Crystal record: Ba6Cr3O14 (P3)

Ba6Cr3O14 was built from Ba6Mo3O14 (P3) by replacing Mo by Cr.

Method
r2SCAN: meta-GGA DFT (VASP), gave the structure
PBEsol: plane-wave DFT (VASP), relaxed for itself

Computing times, on virtual CPUs of a shared AMD EPYC server
Method | k-points | One run
r2SCAN (VASP) | 4×4×6 | 24 min on 16 CPUs
PBEsol (VASP) | 4×4×6 | 5.6 min on 16 CPUs
One run is the wall time to compute the 23-atom cell from scratch, at fixed geometry with those k-points, plus any analysis of its bands, orbitals and charges, which differs between methods.

r2SCAN tends to overstate a metal's moments. r2SCAN often misses the gap of magnetic compounds like this one. The density of states is a broadened average over interpolated bands, and can be 20% or more from the value at the Fermi level itself. The spins were started parallel, and another order may lie lower.

Properties
Property | r2SCAN | PBEsol
Formation energy (eV/atom) | −2.606 | −2.529
Spin moment per atom (μB) | 0.09 | 0.09
Volume per atom (Å³) | 17.12 | 16.59
Density of states within 0.4 eV of E_F (states/eV per atom) | 0.33 | 0.43

It has no band gap in r2SCAN, and the states at the Fermi level are mainly Cr d and O p. PBEsol+DMFT in the program w2dynamics has no result, as its self-consistent loop didn't settle.

Stability
At 0 K, the machine-learned potential SevenNet-l3i5 finds it unstable, with imaginary vibration at the zone centre (down to 194i cm⁻¹).

Structure
The crystal is trigonal (P3). Its primitive cell in extended XYZ format, in Å:
23
Lattice="9.446 0 0 -4.723 8.1805 0 0 0 5.0959" pbc="T T T"
O 0 0 3.891
O 0 5.454 1.186
O -0.329 1.54 1.064
O 3.554 7.125 1.064
O -3.225 7.696 1.064
O -1.505 5.907 3.479
O 0.359 3.924 3.479
O 1.145 6.53 3.479
O 3.177 2.262 0.304
O 5.899 1.62 0.304
O 5.093 4.299 0.304
O 4.381 1.15 2.383
O 6.259 3.219 2.383
O 3.529 3.811 2.383
Cr 0 0 0.472
Cr 0 5.454 2.866
Cr 4.723 2.727 1.338
Ba -1.914 3.597 0.033
Ba 2.565 4.725 0.033
Ba -0.651 8.039 0.033
Ba 1.957 1.829 2.748
Ba 6.884 0.781 2.748
Ba 5.328 5.571 2.748